Relaxed structures: Fe2CoPtNi4

Shear strain was applied to Fe2CoPtNi4 between [100] and [010]. The strain is the decrease of the right angle between them, in hundredths of a radian. Indices refer to the conventional cell of the ordered crystal (Pmmm). On the tetragonal axes of the simpler crystal in which Co and Pt aren't told apart, [010] is of the type <100> and [100] is of the type <100>. Only the atoms relaxed in the strained cells.

Fe2CoPtNi4 (Pmmm), +0.75% shear strain between [100] and [010], spin-polarized, relaxed in PBEsol (VASP):
{"group": "P2/m", "cell": {"a": 3.559, "b": 7.039, "c": 3.594, "beta": 90.43}, "sites": [["Co", "1e", 0.5, 0.5, 0], ["Fe", "2i", 0, 0.2636, 0], ["Ni", "1d", 0.5, 0, 0], ["Ni", "1f", 0, 0.5, 0.5], ["Ni", "2l", 0.5, 0.2601, 0.5], ["Pt", "1c", 0, 0, 0.5]]}

Fe2CoPtNi4 (Pmmm), +1.5% shear strain between [100] and [010], spin-polarized, relaxed in PBEsol (VASP):
{"group": "P2/m", "cell": {"a": 3.559, "b": 7.039, "c": 3.594, "beta": 90.86}, "sites": [["Co", "1e", 0.5, 0.5, 0], ["Fe", "2i", 0, 0.2636, 0], ["Ni", "1d", 0.5, 0, 0], ["Ni", "1f", 0, 0.5, 0.5], ["Ni", "2l", 0.5, 0.2601, 0.5], ["Pt", "1c", 0, 0, 0.5]]}

Fe2CoPtNi4 (Pmmm), +2.25% shear strain between [100] and [010], spin-polarized, relaxed in PBEsol (VASP):
{"group": "P2/m", "cell": {"a": 3.559, "b": 7.039, "c": 3.595, "beta": 91.29}, "sites": [["Co", "1e", 0.5, 0.5, 0], ["Fe", "2i", 0, 0.2636, 0], ["Ni", "1d", 0.5, 0, 0], ["Ni", "1f", 0, 0.5, 0.5], ["Ni", "2l", 0.5, 0.2601, 0.5], ["Pt", "1c", 0, 0, 0.5]]}
